Computed properties of K4AuCuP2 (C2/m)

This crystal was built from K4AuCuAs2 (C2/m) by replacing As by P.

We optimised the atoms and lattice with plane-wave r2SCAN in VASP, keeping the symmetry. For comparison we relaxed it with the hybrid HSE06 (VASP), PBEsol (GPAW) and the machine-learned potential MACE-MPA-0.

Computing times, on virtual CPUs of a shared AMD EPYC server
Method | k-points | One run
r2SCAN (VASP) | 4×4×4 | not given
PBEsol (GPAW) | 4×4×4 | 4.3 min on 2 CPUs
SCAN (GPAW) | 4×4×4 | 6.1 min on 4 CPUs
DD-RSH-CAM (VASP) | 3×3×3 | not given
HSE06 (VASP) | 3×3×3 | not given
MACE-MPA-0 | n/a | under 1 s on 1 CPU
One run is the wall time to compute the 8-atom cell from scratch, at fixed geometry with those k-points, plus any analysis of its bands, orbitals and charges, which differs between methods. One run of DD-RSH-CAM (VASP) leaves out the run for its permittivity. Semilocal runs correct the energies, forces and stresses of HSE06 (VASP) for a coarse k-mesh, and a single run's time leaves them out.

The formation energy's elemental references include orthorhombic P. The HSE06 k-mesh is coarse, which can put its gap about 0.05 eV off.

Band gap (eV): r2SCAN gives 1.24, HSE06 gives 1.70, PBEsol gives 0.98
Formation energy (eV/atom): r2SCAN gives −0.524, HSE06 gives −0.457, PBEsol gives −0.407, MACE-MPA-0 gives −0.427
Volume per atom (Å³): r2SCAN gives 26.80, HSE06 gives 27.40, PBEsol gives 26.18, MACE-MPA-0 gives 27.12
Bulk modulus (GPa): r2SCAN gives 27, PBEsol gives 26, MACE-MPA-0 gives 21
Harmonic-mean electron mass (m_e): r2SCAN gives 0.362, PBEsol gives 0.331
Harmonic-mean hole mass (m_e): r2SCAN gives 1.76

In r2SCAN the gap is indirect; the valence edge is mainly P p and Cu d. The hybrid DD-RSH-CAM in the program VASP disagrees on the band gap, giving 2.13 eV.

At 0 K, PBEsol finds no imaginary vibration at the zone centre.

The crystal is monoclinic (C2/m). Its primitive cell in POSCAR format:
K4AuCuP2
1.0
3.7294 -4.9028 -0.0041
3.7294 4.9028 -0.0041
-0.1199 0 5.8623
K Cu P Au
4 1 2 1
Direct
0.8136 0.4738 0.2519
0.1864 0.5262 0.7481
0.5262 0.1864 0.7481
0.4738 0.8136 0.2519
0 0 0
0.2405 0.2405 0.2337
0.7595 0.7595 0.7663
0 0 0.5